Relaxed structures from a DFT study of Bi on C's site in C (Fd-3m)

They can include metastable forms and reference structures, such as a clean host or a free molecule. Learned potentials proposed many of the starting structures, and made any amorphous part.

A periodic cell (BiC127, charge +1), relaxed in r2SCAN:
128
Lattice="7.1195 -7.1195 0 7.1195 0 7.1195 0 -7.1195 7.1195" pbc="T T T"
C 4.86 -3.969 1.33
C 3.153 -2.262 1.332
C 6.456 -5.571 1.547
C 1.554 -0.667 1.556
C 3.99 -4.891 2.226
C 2.229 -3.13 2.227
C 7.588 -8.518 2.286
C 5.722 -6.653 2.284
C 6.677 -7.564 3.13
C 4.86 -5.787 3.148
C 8.454 -5.788 3.13
C 3.116 -4.007 3.111
C 6.678 -3.969 3.148
C 1.335 -2.262 3.149
C 4.898 -2.224 3.111
C 3.153 -0.444 3.149
C 7.567 -10.235 4.002
C 5.783 -8.456 4.007
C 9.348 -8.459 4.018
C 4.004 -6.673 4.002
C 7.564 -6.676 4.015
C 2.229 -4.89 3.987
C 5.78 -4.891 4.017
C 4.005 -3.115 4.003
C 6.677 -9.343 4.894
C 4.897 -7.564 4.894
C 8.457 -7.566 4.9
C 3.153 -5.786 4.856
C 6.675 -5.784 4.899
C 10.234 -5.786 4.894
C 1.335 -3.968 4.856
C 4.898 -4.006 4.894
C 8.455 -4.006 4.894
C 6.679 -2.261 4.856
C 3.116 -2.224 4.894
C 4.86 -0.443 4.856
C 7.588 -11.951 5.719
C 2.287 -6.648 5.718
C 5.782 -10.23 5.78
C 9.348 -10.22 5.778
C 4.008 -8.456 5.781
C 7.563 -8.453 5.785
C 11.11 -8.458 5.779
C 5.787 -6.676 5.785
C 9.341 -6.674 5.785
C 4.019 -4.891 5.778
C 7.565 -4.897 5.785
C 5.78 -3.129 5.779
C 1.553 -5.563 6.449
C 6.456 -0.659 6.457
C 6.677 -11.107 6.673
C 4.897 -9.343 6.673
C 8.456 -9.338 6.671
C 3.133 -7.562 6.675
C 6.677 -7.564 6.673
C 10.228 -7.566 6.671
C 4.903 -5.784 6.671
C 8.455 -5.786 6.673
C 11.997 -5.786 6.673
C 3.153 -3.969 6.674
C 6.675 -4.012 6.672
C 10.234 -4.006 6.673
C 4.86 -2.261 6.675
C 8.453 -2.242 6.675
C 9.407 -11.95 7.535
C 12.84 -8.516 7.54
Bi 7.572 -13.795 7.563
C 5.721 -11.952 7.585
C 4.004 -10.235 7.564
C 7.564 -10.222 7.561
C 11.124 -10.234 7.561
C 2.288 -8.519 7.59
C 5.786 -8.453 7.561
C 9.341 -8.452 7.563
C 4.017 -6.675 7.562
C 7.564 -6.675 7.562
C 11.111 -6.675 7.562
C 5.786 -4.897 7.563
C 9.341 -4.897 7.561
C 7.564 -3.127 7.563
C 8.453 -11.107 8.449
C 3.133 -5.787 8.45
C 6.675 -9.338 8.453
C 10.234 -9.343 8.451
C 4.903 -7.566 8.453
C 8.455 -7.564 8.451
C 11.997 -7.563 8.451
C 6.677 -5.786 8.451
C 10.228 -5.784 8.453
C 4.897 -4.007 8.451
C 8.457 -4.012 8.453
C 6.677 -2.242 8.451
C 11.128 -12.014 9.343
C 5.78 -10.221 9.346
C 9.345 -10.23 9.343
C 12.902 -10.239 9.344
C 4.02 -8.459 9.347
C 7.565 -8.452 9.339
C 11.118 -8.456 9.343
C 5.786 -6.674 9.34
C 9.341 -6.676 9.339
C 7.563 -4.897 9.34
C 9.407 -13.821 9.407
C 7.538 -11.952 9.405
C 10.234 -11.125 10.231
C 8.455 -9.343 10.23
C 12.015 -9.344 10.232
C 6.675 -7.565 10.225
C 10.234 -7.564 10.231
C 4.897 -5.786 10.23
C 8.456 -5.784 10.225
C 6.677 -4.006 10.23
C 11.124 -13.796 11.123
C 9.345 -12.014 11.127
C 12.902 -12.013 11.117
C 7.563 -10.235 11.122
C 11.123 -10.234 11.122
C 5.78 -8.458 11.108
C 9.344 -8.455 11.117
C 7.563 -6.674 11.109
C 12.015 -11.125 12.012
C 10.234 -9.344 12.012
C 8.453 -7.562 11.994
C 6.677 -5.786 11.994
C 12.841 -13.816 12.84
C 7.538 -8.517 12.838
C 11.118 -12.013 12.9
C 9.345 -10.239 12.901

A periodic cell (BiC127, charge -1), relaxed in r2SCAN:
128
Lattice="7.1195 -7.1195 0 7.1195 0 7.1195 0 -7.1195 7.1195" pbc="T T T"
C 4.855 -3.959 1.346
C 3.143 -2.25 1.331
C 6.395 -5.478 1.637
C 1.571 -0.664 1.559
C 3.981 -4.88 2.238
C 2.224 -3.121 2.231
C 7.591 -8.498 2.275
C 5.717 -6.625 2.296
C 6.675 -7.552 3.124
C 8.453 -5.778 3.127
C 3.105 -4.003 3.116
C 1.329 -2.251 3.147
C 4.895 -2.214 3.111
C 3.142 -0.436 3.145
C 4.855 -5.771 3.16
C 6.674 -3.961 3.157
C 7.567 -10.231 4.007
C 9.344 -8.456 4.017
C 5.783 -8.449 4.008
C 3.999 -6.664 4.01
C 7.563 -6.667 4.014
C 2.223 -4.888 3.998
C 5.771 -4.88 4.026
C 3.999 -3.112 4.006
C 6.675 -9.34 4.897
C 4.895 -7.557 4.897
C 8.455 -7.56 4.9
C 3.142 -5.788 4.869
C 6.672 -5.776 4.903
C 10.238 -5.782 4.896
C 1.328 -3.972 4.868
C 4.894 -4.008 4.904
C 8.454 -4.002 4.896
C 6.676 -2.262 4.855
C 3.107 -2.221 4.898
C 4.855 -0.448 4.854
C 7.589 -11.964 5.74
C 2.274 -6.643 5.736
C 5.782 -10.229 5.788
C 9.343 -10.221 5.783
C 4.007 -8.451 5.786
C 11.103 -8.462 5.775
C 7.563 -8.45 5.788
C 5.785 -6.67 5.79
C 9.344 -6.671 5.787
C 4.01 -4.889 5.785
C 7.563 -4.893 5.789
C 5.771 -3.129 5.775
C 6.402 -0.736 6.38
C 1.565 -5.563 6.458
C 6.673 -11.112 6.685
C 4.894 -9.34 6.68
C 8.454 -9.337 6.678
C 3.124 -7.561 6.677
C 6.676 -7.561 6.677
C 10.233 -7.564 6.674
C 4.898 -5.781 6.676
C 8.456 -5.783 6.676
C 12.017 -5.786 6.682
C 3.141 -3.974 6.683
C 6.671 -4.007 6.672
C 10.237 -4.002 6.679
C 4.855 -2.264 6.669
C 8.454 -2.231 6.673
C 9.394 -11.96 7.539
C 12.837 -8.52 7.521
Bi 7.484 -13.794 7.57
C 5.716 -11.94 7.612
C 3.999 -10.227 7.574
C 7.562 -10.223 7.57
C 11.118 -10.236 7.56
C 2.276 -8.503 7.596
C 5.784 -8.448 7.568
C 9.344 -8.45 7.567
C 4.009 -6.671 7.566
C 7.562 -6.67 7.567
C 11.121 -6.67 7.566
C 5.783 -4.893 7.566
C 9.341 -4.892 7.566
C 7.563 -3.118 7.562
C 6.675 -2.229 8.448
C 8.453 -11.109 8.46
C 6.671 -9.334 8.461
C 10.238 -9.34 8.455
C 4.898 -7.561 8.457
C 8.455 -7.561 8.455
C 12.017 -7.556 8.45
C 3.124 -5.782 8.455
C 6.673 -5.781 8.457
C 10.231 -5.778 8.458
C 4.894 -4.001 8.455
C 8.454 -4.005 8.456
C 11.125 -12.01 9.346
C 9.345 -10.225 9.348
C 12.903 -10.232 9.345
C 7.563 -8.448 9.345
C 11.126 -8.447 9.344
C 5.783 -6.672 9.346
C 9.341 -6.671 9.345
C 7.561 -4.892 9.345
C 9.395 -13.819 9.398
C 7.526 -11.938 9.417
C 5.771 -10.211 9.358
C 4.012 -8.453 9.35
C 10.235 -11.121 10.236
C 8.454 -9.34 10.237
C 12.018 -9.338 10.234
C 6.672 -7.565 10.23
C 10.237 -7.558 10.236
C 4.894 -5.782 10.237
C 8.454 -5.782 10.232
C 6.675 -4.001 10.237
C 11.118 -13.797 11.121
C 9.344 -12.01 11.13
C 12.903 -12.012 11.126
C 7.559 -10.232 11.126
C 11.123 -10.23 11.127
C 5.771 -8.461 11.108
C 9.345 -8.451 11.121
C 7.563 -6.675 11.119
C 12.017 -11.123 12.018
C 10.234 -9.341 12.017
C 8.454 -7.565 12.006
C 6.675 -5.789 12.008
C 12.838 -13.835 12.837
C 7.526 -8.521 12.835
C 11.126 -12.013 12.909
C 9.344 -10.236 12.906

A periodic cell (BiC127, atomic moments summing to 0.5 μB), relaxed in r2SCAN:
128
Lattice="7.1195 -7.1195 0 7.1195 0 7.1195 0 -7.1195 7.1195" pbc="T T T"
C 4.859 -3.967 1.332
C 3.15 -2.258 1.329
C 6.434 -5.533 1.584
C 1.565 -0.669 1.557
C 3.989 -4.889 2.229
C 2.228 -3.128 2.227
C 7.593 -8.51 2.278
C 5.723 -6.642 2.286
C 6.679 -7.56 3.124
C 8.454 -5.786 3.125
C 3.113 -4.007 3.11
C 1.334 -2.259 3.146
C 4.899 -2.222 3.109
C 3.15 -0.442 3.145
C 4.859 -5.785 3.151
C 6.679 -3.967 3.151
C 7.57 -10.235 4.002
C 5.785 -8.454 4.005
C 9.348 -8.459 4.016
C 4.003 -6.67 4.004
C 7.565 -6.674 4.012
C 2.228 -4.891 3.99
C 5.778 -4.888 4.017
C 4.003 -3.115 4.003
C 6.677 -9.345 4.892
C 4.897 -7.564 4.892
C 8.457 -7.565 4.898
C 3.149 -5.789 4.86
C 6.675 -5.783 4.899
C 10.237 -5.785 4.892
C 1.333 -3.972 4.859
C 4.899 -4.009 4.896
C 8.458 -4.005 4.892
C 6.679 -2.263 4.854
C 3.113 -2.223 4.895
C 4.86 -0.445 4.854
C 7.593 -11.96 5.727
C 2.283 -6.646 5.725
C 5.785 -10.232 5.782
C 9.348 -10.222 5.778
C 4.008 -8.454 5.782
C 7.563 -8.454 5.784
C 11.109 -8.461 5.776
C 5.786 -6.676 5.783
C 9.344 -6.674 5.783
C 4.017 -4.891 5.778
C 7.566 -4.896 5.783
C 5.778 -3.13 5.776
C 1.566 -5.561 6.448
C 6.434 -0.696 6.421
C 6.678 -11.113 6.676
C 4.897 -9.345 6.672
C 8.457 -9.339 6.672
C 3.129 -7.563 6.674
C 6.677 -7.564 6.673
C 10.231 -7.566 6.671
C 4.902 -5.784 6.671
C 8.456 -5.785 6.672
C 12.008 -5.788 6.676
C 3.149 -3.973 6.676
C 6.675 -4.011 6.67
C 10.237 -4.005 6.672
C 4.859 -2.263 6.673
C 8.454 -2.237 6.673
C 9.403 -11.957 7.533
C 12.842 -8.518 7.529
Bi 7.536 -13.794 7.563
C 5.722 -11.95 7.595
C 4.003 -10.233 7.566
C 7.564 -10.225 7.563
C 11.123 -10.236 7.558
C 2.283 -8.512 7.592
C 5.786 -8.454 7.561
C 9.344 -8.453 7.563
C 4.015 -6.675 7.562
C 7.565 -6.675 7.562
C 11.118 -6.675 7.562
C 5.786 -4.896 7.563
C 9.344 -4.896 7.561
C 7.565 -3.125 7.561
C 12.008 -7.562 8.449
C 3.129 -5.787 8.45
C 6.679 -2.236 8.448
C 8.454 -11.112 8.451
C 6.675 -9.338 8.454
C 10.237 -9.344 8.452
C 4.903 -7.566 8.453
C 8.456 -7.564 8.452
C 6.677 -5.786 8.451
C 10.231 -5.783 8.453
C 4.897 -4.005 8.452
C 8.457 -4.011 8.452
C 11.127 -12.015 9.342
C 5.778 -10.22 9.349
C 9.345 -10.231 9.342
C 12.905 -10.237 9.341
C 4.017 -8.459 9.347
C 7.566 -8.454 9.341
C 11.124 -8.454 9.342
C 5.786 -6.674 9.341
C 9.344 -6.676 9.341
C 7.563 -4.896 9.341
C 9.403 -13.823 9.4
C 7.533 -11.948 9.409
C 10.236 -11.125 10.231
C 8.457 -9.344 10.232
C 12.018 -9.344 10.231
C 6.675 -7.567 10.226
C 10.237 -7.564 10.232
C 4.897 -5.785 10.232
C 8.457 -5.785 10.226
C 6.677 -4.005 10.232
C 11.123 -13.799 11.12
C 9.345 -12.015 11.124
C 12.905 -12.015 11.12
C 7.562 -10.235 11.122
C 11.125 -10.234 11.122
C 5.777 -8.461 11.107
C 9.345 -8.454 11.119
C 7.565 -6.676 11.112
C 12.018 -11.125 12.012
C 10.236 -9.344 12.012
C 8.454 -7.564 11.999
C 6.678 -5.789 12.001
C 12.843 -13.827 12.839
C 7.533 -8.52 12.836
C 11.124 -12.015 12.902
C 9.345 -10.238 12.902

A periodic cell (BiC279, charge +1), relaxed in r2SCAN:
280
Lattice="0 -7.1195 10.6792 -7.1195 -10.6792 0 10.6792 0 -7.1195" pbc="T T T"
Bi 4.003 -10.234 -6.674
C 9.273 -1.408 -6.701
C 4.892 -7.539 -5.786
C 6.677 -5.776 -5.785
C 8.451 -4.011 -5.784
C 8.431 -0.445 -5.787
C 2.891 -9.12 -5.561
C 5.786 -6.665 -4.891
C 7.564 -4.894 -4.891
C 5.781 -3.116 -4.893
C 9.342 -3.123 -4.89
C 7.557 -1.339 -4.892
C 2.153 -10.208 -4.823
C 3.977 -8.381 -4.823
C 3.115 -11.122 -3.981
C 1.281 -9.34 -3.952
C 4.892 -9.342 -3.982
C 6.673 -7.563 -4.004
C 3.109 -7.509 -3.952
C 4.893 -5.774 -3.999
C 6.674 -4.003 -4.003
C 4.894 -2.226 -4.004
C 8.454 -2.225 -4.005
C 6.668 -0.445 -4.001
C 2.221 -12.017 -3.107
C 0.417 -10.232 -3.086
C 4.003 -10.231 -3.099
C 2.212 -8.442 -3.088
C 5.784 -8.449 -3.108
C 0.443 -6.67 -3.111
C 7.563 -6.674 -3.116
C 4 -6.645 -3.088
C 2.225 -4.889 -3.11
C 5.785 -4.89 -3.113
C 4.005 -3.114 -3.113
C 7.565 -3.114 -3.115
C 5.785 -1.339 -3.114
C 3.114 -12.908 -2.218
C -2.217 -11.124 -2.228
C 1.328 -11.123 -2.215
C 4.896 -11.123 -2.217
C -0.457 -9.341 -2.21
C 3.108 -9.339 -2.213
C 1.328 -7.556 -2.211
C 4.889 -7.556 -2.219
C -0.443 -5.782 -2.224
C 3.114 -5.769 -2.21
C 6.672 -5.784 -2.227
C 1.337 -4.009 -2.226
C 4.895 -4.002 -2.222
C 8.453 -4.005 -2.227
C 3.116 -2.225 -2.223
C 6.676 -2.226 -2.224
C 2.222 -13.795 -1.335
C 0.444 -12.016 -1.331
C 4.004 -12.008 -1.337
C -1.336 -10.233 -1.328
C 2.22 -10.232 -1.329
C 5.784 -10.231 -1.333
C 4.001 -8.451 -1.331
C 7.56 -8.454 -1.34
C -3.089 -8.442 -1.343
C 0.44 -8.45 -1.326
C -1.327 -6.668 -1.334
C 2.223 -6.668 -1.326
C 5.778 -6.674 -1.339
C 0.448 -4.897 -1.334
C 4.006 -4.89 -1.328
C 7.563 -4.894 -1.339
C 2.23 -3.121 -1.334
C 5.789 -3.116 -1.335
C 4.014 -1.338 -1.336
C 3.115 -14.681 -0.453
C 4.895 -12.89 -0.459
C 6.659 -7.565 -0.46
C 8.449 -5.787 -0.456
C 1.333 -12.905 -0.444
C -3.98 -11.123 -0.442
C -0.444 -11.124 -0.441
C 3.111 -11.121 -0.444
C -2.216 -9.34 -0.443
C 1.332 -9.341 -0.44
C 4.889 -9.343 -0.446
C -0.443 -7.559 -0.44
C 3.112 -7.562 -0.441
C -3.953 -7.51 -0.448
C -2.211 -5.771 -0.446
C 1.336 -5.783 -0.44
C 4.894 -5.785 -0.444
C -0.443 -4.012 -0.446
C 3.123 -4.01 -0.439
C 6.677 -4.007 -0.445
C 1.337 -2.247 -0.442
C 4.905 -2.23 -0.443
C 0.446 -13.796 0.445
C 4.006 -13.767 0.417
C -1.328 -12.016 0.447
C 2.221 -12.01 0.443
C 5.784 -12.007 0.439
C -3.098 -10.232 0.448
C 0.445 -10.232 0.447
C 4.001 -10.232 0.443
C 2.223 -8.452 0.447
C 5.776 -8.456 0.439
C -4.823 -8.381 0.419
C -1.33 -8.45 0.449
C 0.447 -6.672 0.449
C 4.004 -6.676 0.446
C 7.538 -6.679 0.416
C -3.087 -6.646 0.444
C -1.328 -4.893 0.446
C 2.229 -4.899 0.449
C 5.789 -4.901 0.444
C 9.341 -4.894 0.436
C 0.449 -3.13 0.447
C 4.034 -3.142 0.45
C 2.299 -1.406 0.473
C 1.335 -14.686 1.333
C -3.949 -12.956 1.341
C -0.442 -12.906 1.335
C 3.113 -12.895 1.328
C -2.212 -11.126 1.34
C 1.333 -11.121 1.334
C 4.889 -11.122 1.33
C 6.661 -9.351 1.326
C -3.982 -9.344 1.336
C -0.442 -9.341 1.338
C 3.112 -9.343 1.334
C -2.216 -7.557 1.337
C 1.336 -7.563 1.338
C 4.891 -7.567 1.333
C 8.402 -7.571 1.279
C -0.442 -5.785 1.339
C 3.117 -5.788 1.338
C 6.669 -5.79 1.327
C 10.235 -5.787 1.31
C 1.341 -4.016 1.342
C 4.91 -4.02 1.336
C -0.443 -2.248 1.335
C -5.56 -11.347 1.559
C 4.031 -15.502 2.152
C -1.329 -13.799 2.225
C 2.221 -13.786 2.22
C -3.088 -12.024 2.237
C 0.444 -12.011 2.223
C 4.001 -12.009 2.22
C -1.329 -10.232 2.228
C 2.223 -10.232 2.223
C 5.775 -10.239 2.221
C 0.447 -8.453 2.227
C 4.002 -8.457 2.223
C 7.538 -8.467 2.212
C -3.107 -8.449 2.229
C -1.331 -6.673 2.229
C 2.227 -6.677 2.227
C 5.781 -6.679 2.221
C 9.273 -6.703 2.151
C 0.448 -4.901 2.23
C 4.011 -4.904 2.227
C 7.559 -4.895 2.22
C 2.238 -3.141 2.238
C -6.648 -12.086 2.298
C -4.823 -10.259 2.298
C 1.313 -16.467 3.113
C -0.449 -14.682 3.113
C 3.113 -14.661 3.115
C -2.213 -12.909 3.121
C 1.329 -12.895 3.113
C 4.892 -12.895 3.11
C -0.443 -11.122 3.116
C 3.112 -11.121 3.112
C 6.659 -11.136 3.112
C 8.401 -9.398 3.11
C -2.216 -9.343 3.121
C 1.336 -9.343 3.114
C 4.89 -9.347 3.112
C -0.442 -7.563 3.117
C 3.116 -7.567 3.114
C 6.663 -7.571 3.109
C -2.226 -5.786 3.116
C 1.338 -5.789 3.118
C 4.896 -5.79 3.113
C -0.444 -4.015 3.121
C 3.123 -4.018 3.122
C -5.78 -12.957 3.169
C -3.951 -11.126 3.168
C -1.337 -15.575 4.002
C 2.152 -15.503 4.029
C -3.11 -13.797 4.007
C 0.418 -13.768 4.004
C 4.002 -13.778 4.003
C -4.883 -12.023 4.029
C -1.334 -12.009 4.009
C 2.222 -12.008 4.003
C 5.778 -12.015 4.003
C 7.536 -10.262 4.003
C -3.088 -10.234 4.032
C 0.447 -10.233 4.003
C 4.003 -10.235 4.002
C -1.331 -8.453 4.006
C 2.227 -8.456 4.003
C 5.779 -8.459 4.002
C 0.448 -6.677 4.006
C 4.007 -6.679 4.003
C 7.55 -6.676 4.001
C -1.336 -4.898 4.006
C 2.229 -4.904 4.01
C 0.447 -3.143 4.032
C -0.452 -16.462 4.893
C -2.223 -14.684 4.892
C 1.282 -14.631 4.896
C -3.997 -12.908 4.904
C -0.456 -12.892 4.893
C 3.11 -12.892 4.897
C -2.213 -11.123 4.906
C 1.334 -11.122 4.892
C 4.891 -11.123 4.894
C 6.665 -9.351 4.894
C -4.003 -9.342 4.899
C -0.442 -9.345 4.893
C 3.116 -9.346 4.892
C -2.227 -7.565 4.891
C 1.338 -7.567 4.892
C 4.894 -7.568 4.892
C -0.445 -5.788 4.893
C 3.12 -5.79 4.893
C 1.338 -4.02 4.907
C -3.108 -15.574 5.777
C 0.421 -15.563 5.793
C -4.89 -13.795 5.784
C -1.339 -13.79 5.784
C 2.213 -13.768 5.795
C -3.11 -12.014 5.79
C 0.441 -12.013 5.78
C 4.003 -12.008 5.786
C -1.33 -10.238 5.784
C 2.227 -10.235 5.781
C 0.448 -8.457 5.779
C 4.007 -8.458 5.781
C -1.336 -6.676 5.778
C 2.23 -6.678 5.78
C 5.787 -6.675 5.778
C 0.447 -4.902 5.786
C -2.211 -16.463 6.661
C -3.996 -14.68 6.665
C -0.454 -14.676 6.679
C -2.224 -12.904 6.674
C 1.329 -12.892 6.68
C -4.005 -11.122 6.672
C -0.444 -11.135 6.663
C 3.115 -11.121 6.676
C 1.336 -9.35 6.666
C -2.23 -9.35 6.663
C -0.447 -7.569 6.662
C 3.122 -7.566 6.666
C 1.339 -5.787 6.666
C -3.086 -17.353 7.537
C -4.882 -15.565 7.539
C 0.446 -10.262 7.538
C -1.345 -8.466 7.538
C 0.447 -6.678 7.548
C -1.334 -15.57 7.565
C -3.111 -13.791 7.561
C -1.334 -12.019 7.56
C -3.118 -10.236 7.559
C 2.23 -8.459 7.557
C -3.951 -16.46 8.402
C -5.781 -14.632 8.4
C -4.001 -12.894 8.446
C -2.229 -11.133 8.447
C -0.447 -9.397 8.401
C 1.335 -7.566 8.432
C -2.215 -14.675 8.451
C -4.821 -17.328 9.273
C -4.886 -13.768 9.332
C -3.115 -12.013 9.34
C -1.343 -10.259 9.333
C 0.421 -8.527 9.274
C -5.56 -16.24 10.01
C -0.668 -7.789 10.01

A periodic cell (BiC279, charge -1), relaxed in r2SCAN:
280
Lattice="0 -7.1195 10.6792 -7.1195 -10.6792 0 10.6792 0 -7.1195" pbc="T T T"
Bi 3.989 -10.242 -6.667
C 9.27 -1.409 -6.718
C 4.889 -7.548 -5.785
C 6.675 -5.777 -5.784
C 8.448 -4.009 -5.784
C 8.442 -0.444 -5.788
C 2.841 -9.064 -5.509
C 5.782 -6.669 -4.894
C 7.563 -4.893 -4.892
C 5.779 -3.115 -4.894
C 9.343 -3.116 -4.894
C 7.562 -1.335 -4.896
C 2.151 -10.191 -4.821
C 3.962 -8.378 -4.822
C 3.114 -11.12 -3.992
C 4.888 -9.342 -3.992
C 6.668 -7.564 -4.007
C 4.892 -5.773 -3.998
C 6.673 -4 -4.004
C 4.892 -2.226 -4.003
C 8.455 -2.221 -4.008
C 6.669 -0.446 -4
C 1.277 -9.334 -3.947
C 3.106 -7.504 -3.948
C 2.222 -12.013 -3.113
C 0.412 -10.231 -3.081
C 4.001 -10.23 -3.106
C 5.779 -8.451 -3.115
C 2.206 -8.436 -3.086
C 0.441 -6.669 -3.109
C 7.561 -6.674 -3.117
C 3.998 -6.639 -3.083
C 2.222 -4.887 -3.106
C 5.783 -4.888 -3.115
C 4.004 -3.112 -3.111
C 7.565 -3.114 -3.116
C 5.784 -1.337 -3.114
C 3.113 -12.908 -2.22
C -2.22 -11.124 -2.227
C 1.325 -11.123 -2.217
C 4.895 -11.122 -2.223
C -0.462 -9.343 -2.206
C 3.105 -9.337 -2.217
C 1.325 -7.554 -2.206
C 4.885 -7.556 -2.223
C -0.444 -5.782 -2.223
C 3.114 -5.766 -2.205
C 6.67 -5.783 -2.228
C 1.334 -4.005 -2.226
C 4.894 -4 -2.222
C 8.452 -4.003 -2.228
C 3.113 -2.222 -2.22
C 6.677 -2.225 -2.225
C 2.221 -13.795 -1.336
C 0.444 -12.016 -1.33
C 4.003 -12.007 -1.341
C -1.341 -10.232 -1.325
C 2.218 -10.231 -1.331
C 5.781 -10.232 -1.336
C 3.997 -8.451 -1.333
C 7.555 -8.455 -1.343
C -3.093 -8.441 -1.344
C 0.436 -8.449 -1.324
C -1.33 -6.667 -1.334
C 2.22 -6.665 -1.323
C 5.774 -6.675 -1.342
C 0.445 -4.894 -1.333
C 4.004 -4.886 -1.325
C 7.564 -4.894 -1.341
C 2.225 -3.114 -1.33
C 5.789 -3.114 -1.335
C 4.008 -1.335 -1.332
C 3.113 -14.682 -0.451
C 4.892 -12.89 -0.461
C 6.654 -7.564 -0.464
C 8.446 -5.786 -0.455
C 1.332 -12.906 -0.443
C -3.992 -11.124 -0.44
C -0.447 -11.124 -0.441
C 3.109 -11.122 -0.447
C -2.223 -9.339 -0.441
C 1.33 -9.342 -0.44
C 4.886 -9.343 -0.449
C -0.448 -7.559 -0.438
C 3.11 -7.561 -0.441
C -3.957 -7.512 -0.448
C -2.212 -5.768 -0.444
C 1.334 -5.78 -0.437
C 4.893 -5.785 -0.444
C -0.446 -4.008 -0.448
C 3.12 -4.005 -0.436
C 6.677 -4.007 -0.446
C 1.334 -2.236 -0.44
C 4.903 -2.23 -0.443
C 0.446 -13.796 0.445
C 4.004 -13.766 0.415
C -1.331 -12.017 0.449
C 2.22 -12.011 0.444
C 5.782 -12.008 0.437
C -3.106 -10.233 0.45
C 0.442 -10.232 0.447
C 3.998 -10.233 0.442
C 2.221 -8.452 0.448
C 5.773 -8.458 0.436
C -4.83 -8.386 0.412
C 4.002 -6.675 0.447
C 7.532 -6.68 0.41
C -3.089 -6.644 0.443
C -1.33 -4.888 0.445
C 5.791 -4.904 0.445
C 9.342 -4.897 0.441
C 0.446 -3.123 0.447
C -1.335 -8.45 0.45
C 0.444 -6.671 0.45
C 2.227 -4.895 0.452
C 4.036 -3.143 0.453
C 2.296 -1.403 0.485
C 1.336 -14.688 1.336
C -3.95 -12.956 1.343
C -0.443 -12.907 1.336
C 3.11 -12.898 1.329
C -2.216 -11.128 1.341
C 1.331 -11.121 1.334
C 4.886 -11.124 1.33
C 6.655 -9.351 1.325
C -3.994 -9.343 1.336
C -0.446 -9.342 1.338
C 3.11 -9.344 1.334
C -2.221 -7.557 1.338
C 1.333 -7.563 1.338
C 4.89 -7.567 1.332
C 8.397 -7.574 1.275
C -0.445 -5.782 1.339
C 3.116 -5.787 1.338
C 6.672 -5.792 1.327
C 10.233 -5.79 1.32
C 1.34 -4.011 1.343
C 4.912 -4.023 1.335
C -0.445 -2.235 1.333
C -5.517 -11.384 1.598
C 9.27 -6.718 2.148
C 4.038 -15.507 2.157
C -1.328 -13.802 2.225
C 2.221 -13.792 2.224
C -3.087 -12.028 2.24
C 0.444 -12.011 2.223
C 3.998 -12.012 2.221
C -1.332 -10.233 2.228
C 2.222 -10.233 2.224
C 5.772 -10.241 2.22
C -3.114 -8.452 2.227
C 0.445 -8.453 2.226
C 4.001 -8.456 2.223
C 7.535 -8.472 2.207
C -1.334 -6.673 2.228
C 2.225 -6.676 2.227
C 5.782 -6.68 2.222
C 0.446 -4.898 2.229
C 4.012 -4.905 2.228
C 7.565 -4.899 2.223
C 2.24 -3.142 2.242
C -6.637 -12.083 2.295
C -4.825 -10.269 2.295
C 1.323 -16.467 3.115
C -0.447 -14.683 3.113
C 3.111 -14.671 3.118
C -2.21 -12.91 3.12
C 1.327 -12.896 3.113
C 4.889 -12.9 3.11
C -0.445 -11.122 3.115
C 3.11 -11.122 3.113
C 6.654 -11.14 3.113
C 8.396 -9.4 3.103
C -2.22 -9.343 3.12
C 1.333 -9.343 3.114
C 4.889 -9.348 3.112
C -0.444 -7.563 3.116
C 3.114 -7.567 3.115
C 6.665 -7.573 3.108
C -2.228 -5.785 3.116
C 1.335 -5.788 3.118
C 4.898 -5.791 3.114
C -0.446 -4.011 3.121
C 3.121 -4.021 3.122
C -5.778 -12.958 3.17
C -3.953 -11.128 3.168
C -1.334 -15.576 4.002
C 2.151 -15.5 4.044
C -3.11 -13.799 4.007
C 0.414 -13.765 4.005
C 3.999 -13.783 4.005
C -4.882 -12.026 4.028
C -1.336 -12.01 4.009
C 2.22 -12.01 4.004
C 5.774 -12.019 4.002
C 7.531 -10.266 4
C -3.088 -10.235 4.033
C 0.444 -10.233 4.003
C 4.001 -10.236 4.003
C -1.334 -8.453 4.003
C 2.224 -8.456 4.003
C 5.78 -8.459 4.001
C 0.445 -6.676 4.006
C 4.007 -6.68 4.004
C 7.555 -6.677 4.001
C -1.338 -4.898 4.004
C 2.228 -4.905 4.011
C 0.448 -3.146 4.035
C -0.449 -16.461 4.893
C -2.223 -14.685 4.892
C 1.279 -14.629 4.901
C -3.998 -12.91 4.905
C -0.46 -12.892 4.891
C 3.106 -12.892 4.9
C -2.215 -11.121 4.907
C 1.332 -11.122 4.892
C 4.89 -11.124 4.895
C 6.665 -9.35 4.894
C -4.006 -9.343 4.895
C -0.445 -9.345 4.892
C 3.114 -9.346 4.892
C -2.23 -7.565 4.89
C 1.335 -7.567 4.893
C 4.895 -7.568 4.892
C -0.447 -5.787 4.895
C 3.118 -5.791 4.895
C 1.335 -4.022 4.91
C -3.108 -15.575 5.778
C 0.418 -15.559 5.798
C -4.891 -13.796 5.784
C -1.343 -13.79 5.785
C 2.208 -13.763 5.8
C -3.112 -12.015 5.79
C 0.438 -12.014 5.779
C 4.001 -12.007 5.788
C -1.332 -10.24 5.783
C 2.225 -10.234 5.782
C 0.444 -8.458 5.78
C 4.005 -8.458 5.782
C -1.34 -6.678 5.778
C 2.227 -6.679 5.782
C 5.79 -6.676 5.777
C 0.446 -4.904 5.789
C -2.211 -16.466 6.66
C -3.999 -14.682 6.663
C -0.457 -14.676 6.68
C -2.227 -12.906 6.674
C 1.328 -12.887 6.681
C -4.008 -11.122 6.67
C -0.444 -11.138 6.661
C 3.113 -11.119 6.679
C -2.234 -9.351 6.657
C 1.334 -9.351 6.667
C -0.451 -7.571 6.663
C 3.12 -7.567 6.668
C 1.338 -5.788 6.671
C -3.087 -17.353 7.536
C -4.882 -15.565 7.543
C 0.443 -10.265 7.535
C -1.352 -8.471 7.535
C -1.337 -15.569 7.566
C -3.114 -13.793 7.562
C -1.338 -12.021 7.56
C -3.121 -10.238 7.557
C 2.225 -8.457 7.562
C 0.443 -6.679 7.554
C -3.955 -16.461 8.405
C -5.783 -14.633 8.402
C -4.006 -12.893 8.447
C -2.232 -11.137 8.446
C -0.452 -9.4 8.398
C 1.331 -7.565 8.441
C -2.216 -14.678 8.453
C -4.828 -17.32 9.28
C -4.887 -13.771 9.331
C -3.118 -12.015 9.339
C -1.35 -10.262 9.328
C 0.404 -8.528 9.271
C -5.531 -16.21 9.982
C -0.72 -7.842 9.953
